Relaxed structures: TaNb5C6

In TaNb5C6, one C atom in 12 (site 3 of 3) was replaced by B, O or S. All runs used one cell of 24 atoms, in which the atoms and the lattice relaxed.

B substituting for C (site 3 of 3) in TaNb5C6 (R32), 1 in 12, relaxed in r2SCAN (VASP):
{"group": "R32", "cell": {"a": 6.427, "c": 26.669}, "sites": [["B", "3a", 0, 0, 0], ["C", "3b", 0, 0, 0.5], ["C", "6c", 0, 0, 0.1671], ["C", "6c", 0, 0, 0.3328], ["C", "18f", 0.0005, 0.6688, 0.2498], ["Nb", "6c", 0, 0, 0.084], ["Nb", "6c", 0, 0, 0.4165], ["Nb", "9d", 0, 0.6596, 0], ["Nb", "9e", 0, 0.6675, 0.5], ["Ta", "6c", 0, 0, 0.2499]]}

B substituting for C (site 3 of 3) in TaNb5C6 (R32), 1 in 12, relaxed in PBEsol (VASP):
{"group": "R32", "cell": {"a": 6.394, "c": 26.456}, "sites": [["B", "3b", 0, 0, 0.5], ["C", "3a", 0, 0, 0], ["C", "6c", 0, 0, 0.1671], ["C", "6c", 0, 0, 0.3329], ["C", "18f", 0.0002, 0.668, 0.7498], ["Nb", "6c", 0, 0, 0.0835], ["Nb", "6c", 0, 0, 0.4157], ["Nb", "9d", 0, 0.6676, 0], ["Nb", "9e", 0, 0.6592, 0.5], ["Ta", "6c", 0, 0, 0.2501]]}

O substituting for C (site 3 of 3) in TaNb5C6 (R32), 1 in 12, relaxed in r2SCAN (VASP):
{"group": "R32", "cell": {"a": 6.399, "c": 26.62}, "sites": [["C", "3a", 0, 0, 0], ["C", "6c", 0, 0, 0.1673], ["C", "6c", 0, 0, 0.3323], ["C", "18f", 0.0008, 0.6655, 0.0833], ["Nb", "6c", 0, 0, 0.0844], ["Nb", "6c", 0, 0, 0.4137], ["Nb", "9d", 0, 0.6685, 0], ["Nb", "9e", 0, 0.6658, 0.5], ["O", "3b", 0, 0, 0.5], ["Ta", "6c", 0, 0, 0.25]]}

O substituting for C (site 3 of 3) in TaNb5C6 (R32), 1 in 12, relaxed in PBEsol (VASP):
{"group": "R32", "cell": {"a": 6.366, "c": 26.392}, "sites": [["C", "3a", 0, 0, 0], ["C", "6c", 0, 0, 0.1671], ["C", "6c", 0, 0, 0.3325], ["C", "18f", 0.0006, 0.666, 0.0833], ["Nb", "6c", 0, 0, 0.0841], ["Nb", "6c", 0, 0, 0.4143], ["Nb", "9d", 0, 0.668, 0], ["Nb", "9e", 0, 0.6671, 0.5], ["O", "3b", 0, 0, 0.5], ["Ta", "6c", 0, 0, 0.25]]}

S substituting for C (site 3 of 3) in TaNb5C6 (R32), 1 in 12, relaxed in r2SCAN (VASP):
{"group": "R32", "cell": {"a": 6.483, "c": 26.891}, "sites": [["C", "3b", 0, 0, 0.5], ["C", "6c", 0, 0, 0.1683], ["C", "6c", 0, 0, 0.3328], ["C", "18f", 0.0012, 0.6636, 0.916], ["Nb", "6c", 0, 0, 0.0891], ["Nb", "6c", 0, 0, 0.417], ["Nb", "9d", 0, 0.6427, 0], ["Nb", "9e", 0, 0.6694, 0.5], ["S", "3a", 0, 0, 0], ["Ta", "6c", 0, 0, 0.2491]]}

S substituting for C (site 3 of 3) in TaNb5C6 (R32), 1 in 12, relaxed in PBEsol (VASP):
{"group": "R32", "cell": {"a": 6.45, "c": 26.658}, "sites": [["C", "3b", 0, 0, 0.5], ["C", "6c", 0, 0, 0.1683], ["C", "6c", 0, 0, 0.333], ["C", "18f", 0.0007, 0.6636, 0.916], ["Nb", "6c", 0, 0, 0.0889], ["Nb", "6c", 0, 0, 0.417], ["Nb", "9d", 0, 0.6431, 0], ["Nb", "9e", 0, 0.6691, 0.5], ["S", "3a", 0, 0, 0], ["Ta", "6c", 0, 0, 0.2494]]}
